Relaxed structures: Sc3Si2N3O4

In Sc3Si2N3O4, every Si atom was replaced by Ti or Ge. Each began in the structure of Sc3Si2N3O4, and the atoms and the lattice relaxed within its symmetry.

Sc3Si2N3O4 (I-4m2), unstable to distortion according to a learned potential, relaxed in PBEsol (VASP):
{"group": "I-4m2", "cell": {"a": 3.504, "c": 18.411}, "sites": [["N", "2b", 0, 0, 0.5], ["N", "4f", 0, 0.5, 0.1027], ["O", "4e", 0, 0, 0.293], ["O", "4f", 0, 0.5, 0.612], ["Sc", "2a", 0, 0, 0], ["Sc", "4e", 0, 0, 0.183], ["Si", "4e", 0, 0, 0.4031]]}

Sc3Ti2N3O4 (I-4m2), unstable to distortion according to a learned potential, relaxed in r2SCAN (VASP):
{"group": "I-4m2", "cell": {"a": 3.799, "c": 18.898}, "sites": [["N", "2b", 0, 0, 0.5], ["N", "4f", 0, 0.5, 0.102], ["O", "4e", 0, 0, 0.2853], ["O", "4f", 0, 0.5, 0.6237], ["Sc", "2a", 0, 0, 0], ["Sc", "4e", 0, 0, 0.1835], ["Ti", "4e", 0, 0, 0.3976]]}

Sc3Ge2N3O4 (I-4m2), unstable to distortion according to a learned potential, relaxed in PBEsol (VASP):
{"group": "I-4m2", "cell": {"a": 3.664, "c": 18.807}, "sites": [["Ge", "4e", 0, 0, 0.4], ["N", "2b", 0, 0, 0.5], ["N", "4f", 0, 0.5, 0.1042], ["O", "4e", 0, 0, 0.2887], ["O", "4f", 0, 0.5, 0.6201], ["Sc", "2a", 0, 0, 0], ["Sc", "4e", 0, 0, 0.1843]]}

Sc3Ge2N3O4 (I-4m2), held on the lattice of Sc3Si2N3O4, relaxed in r2SCAN (VASP):
{"group": "I-4m2", "cell": {"a": 3.496, "c": 18.603}, "sites": [["Ge", "4e", 0, 0, 0.4018], ["N", "2b", 0, 0, 0.5], ["N", "4f", 0, 0.5, 0.1031], ["O", "4e", 0, 0, 0.2895], ["O", "4f", 0, 0.5, 0.6189], ["Sc", "2a", 0, 0, 0], ["Sc", "4e", 0, 0, 0.1849]]}

Sc3Ge2N3O4 (I-4m2), held on the lattice of Sc3Si2N3O4, relaxed in PBEsol (VASP):
{"group": "I-4m2", "cell": {"a": 3.504, "c": 18.411}, "sites": [["Ge", "4e", 0, 0, 0.4012], ["N", "2b", 0, 0, 0.5], ["N", "4f", 0, 0.5, 0.1028], ["O", "4e", 0, 0, 0.2893], ["O", "4f", 0, 0.5, 0.6198], ["Sc", "2a", 0, 0, 0], ["Sc", "4e", 0, 0, 0.1846]]}
